Relaxed structures: Y2Re4SiGeC2

Biaxial strain was applied to Y2Re4SiGeC2 in the (001) plane. Positive strain is tensile. Indices refer to the conventional cell of the ordered crystal (Amm2). The atoms and the rest of the lattice relaxed, so that the only stress is the imposed one.

Y2Re4SiGeC2 (Amm2), -1.2% biaxial strain in the (001) plane, relaxed in r2SCAN (VASP):
{"group": "Amm2", "cell": {"a": 7.261, "b": 3.916, "c": 10.973}, "sites": [["C", "4c", 0.2489, 0, 0], ["Ge", "2b", 0.5, 0, 0.7349], ["Re", "4c", 0.1845, 0, 0.828], ["Re", "4c", 0.3051, 0, 0.1723], ["Si", "2a", 0, 0, 0.2646], ["Y", "2a", 0, 0, 0.5423], ["Y", "2b", 0.5, 0, 0.4575]]}

Y2Re4SiGeC2 (Amm2), -1.2% biaxial strain in the (001) plane, relaxed in PBEsol (GPAW):
{"group": "Amm2", "cell": {"a": 7.229, "b": 3.887, "c": 10.907}, "sites": [["C", "4c", 0.2489, 0, 0.9999], ["Ge", "2b", 0.5, 0, 0.7362], ["Re", "4c", 0.1843, 0, 0.828], ["Re", "4c", 0.3059, 0, 0.1721], ["Si", "2a", 0, 0, 0.2638], ["Y", "2a", 0, 0, 0.5421], ["Y", "2b", 0.5, 0, 0.4578]]}

Y2Re4SiGeC2 (Amm2), -2.4% biaxial strain in the (001) plane, relaxed in r2SCAN (VASP):
{"group": "Amm2", "cell": {"a": 7.173, "b": 3.868, "c": 11.105}, "sites": [["C", "4c", 0.2489, 0, 0], ["Ge", "2b", 0.5, 0, 0.7354], ["Re", "4c", 0.1849, 0, 0.8298], ["Re", "4c", 0.3053, 0, 0.1704], ["Si", "2a", 0, 0, 0.2645], ["Y", "2a", 0, 0, 0.5427], ["Y", "2b", 0.5, 0, 0.4571]]}

Y2Re4SiGeC2 (Amm2), -2.4% biaxial strain in the (001) plane, relaxed in PBEsol (GPAW):
{"group": "Amm2", "cell": {"a": 7.141, "b": 3.84, "c": 11.039}, "sites": [["C", "4c", 0.2489, 0, 0.9998], ["Ge", "2b", 0.5, 0, 0.7368], ["Re", "4c", 0.1847, 0, 0.8298], ["Re", "4c", 0.306, 0, 0.1701], ["Si", "2a", 0, 0, 0.2636], ["Y", "2a", 0, 0, 0.5425], ["Y", "2b", 0.5, 0, 0.4574]]}

Y2Re4SiGeC2 (Amm2), -3.6% biaxial strain in the (001) plane, relaxed in r2SCAN (VASP):
{"group": "Amm2", "cell": {"a": 7.085, "b": 3.82, "c": 11.246}, "sites": [["C", "4c", 0.249, 0, 0.9999], ["Ge", "2b", 0.5, 0, 0.736], ["Re", "4c", 0.1854, 0, 0.8316], ["Re", "4c", 0.3053, 0, 0.1684], ["Si", "2a", 0, 0, 0.2643], ["Y", "2a", 0, 0, 0.5432], ["Y", "2b", 0.5, 0, 0.4567]]}

Y2Re4SiGeC2 (Amm2), -3.6% biaxial strain in the (001) plane, relaxed in PBEsol (GPAW):
{"group": "Amm2", "cell": {"a": 7.054, "b": 3.792, "c": 11.182}, "sites": [["C", "4c", 0.249, 0, 0.9998], ["Ge", "2b", 0.5, 0, 0.7375], ["Re", "4c", 0.1853, 0, 0.8317], ["Re", "4c", 0.3058, 0, 0.1681], ["Si", "2a", 0, 0, 0.2633], ["Y", "2a", 0, 0, 0.5429], ["Y", "2b", 0.5, 0, 0.4571]]}

Y2Re4SiGeC2 (Amm2), -3.6% biaxial strain in the (001) plane, other dimensions held, relaxed in r2SCAN (VASP):
{"group": "Amm2", "cell": {"a": 7.085, "b": 3.82, "c": 10.855}, "sites": [["C", "4c", 0.2493, 0, 0.9999], ["Ge", "2b", 0.5, 0, 0.7369], ["Re", "4c", 0.1845, 0, 0.8284], ["Re", "4c", 0.3064, 0, 0.1717], ["Si", "2a", 0, 0, 0.2634], ["Y", "2a", 0, 0, 0.5423], ["Y", "2b", 0.5, 0, 0.4576]]}

Y2Re4SiGeC2 (Amm2), -3.6% biaxial strain in the (001) plane, other dimensions held, relaxed in PBEsol (GPAW):
{"group": "Amm2", "cell": {"a": 7.054, "b": 3.792, "c": 10.787}, "sites": [["C", "4c", 0.2493, 0, 0.9998], ["Ge", "2b", 0.5, 0, 0.7385], ["Re", "4c", 0.1842, 0, 0.8285], ["Re", "4c", 0.3071, 0, 0.1714], ["Si", "2a", 0, 0, 0.2623], ["Y", "2a", 0, 0, 0.542], ["Y", "2b", 0.5, 0, 0.4579]]}
